Crystal record: Na3InI2Cl4 (P-1)

This crystal was derived from Na3InCl6 (R-3) by replacing 33.3% of the Cl by I in an ordered pattern.

Our DFT code relaxed the cell in r2SCAN, with our DFT code's soft PAW datasets, plane waves to 500 eV, Gaussian smearing of 0.02 eV. That geometry also served for the hybrid HSE06 (our DFT code). A copy was also relaxed with PBEsol (our DFT code).

Computing times, on virtual CPUs of a shared Intel Xeon server
Method | k-points | One run
r2SCAN (our DFT code) | 5×5×5 | 3.2 min on 2 CPUs
PBEsol (our DFT code) | 5×5×5 | 3.5 min on 1 CPU
r2SCAN+D3(BJ)-ATM (our DFT code) | 5×5×5 | 2.1 min on 1 CPU
TASK (VASP) | 5×5×5 | not given
HSE06 (our DFT code) | 3×3×3 | 61 s on 2 CPUs
One run is the wall time to compute the 10-atom cell from scratch, at fixed geometry with those k-points, plus any analysis of its bands, orbitals and charges, which differs between methods.

Spin-orbit coupling is left out of the properties listed below, though the crystal holds I. The formation energy's elemental references include the I2 molecule.

The crystal is triclinic (P-1). Its primitive cell in extended XYZ format, in Å:
10
Lattice="3.5768 2.0161 6.0092 -4.1886 1.9112 6.408 -0.3934 -4.1503 6.2834" pbc="T T T"
Na 0 0 0
Na -0.406 -0.34 13.124
Na -0.599 0.117 5.576
I 1.909 0.127 7.844
I -2.914 -0.35 10.857
Cl -1.292 -1.912 7.694
Cl 0.287 1.689 11.007
Cl -1.564 1.64 7.783
Cl 0.559 -1.863 10.917
In -0.503 -0.111 9.35

Band gap (eV): r2SCAN gives 2.52, HSE06 gives 3.08, PBEsol gives 2.03
Formation energy (eV/atom): r2SCAN gives −1.601, PBEsol gives −1.404
Volume per atom (Å³): r2SCAN gives 29.50, PBEsol gives 29.07
Mean static permittivity: r2SCAN gives 8.4, PBEsol gives 9.2
Bulk modulus (GPa): PBEsol gives 19
Harmonic-mean electron mass (m_e): r2SCAN gives 0.700, PBEsol gives 0.556

In r2SCAN the gap is nearly direct; the valence edge is mainly I p.

At 0 K, r2SCAN finds no imaginary vibration at the zone centre. Its r2SCAN energy of mixing from Na3InCl6 and Na3InI6 in the R-3 structure is +21 meV/atom.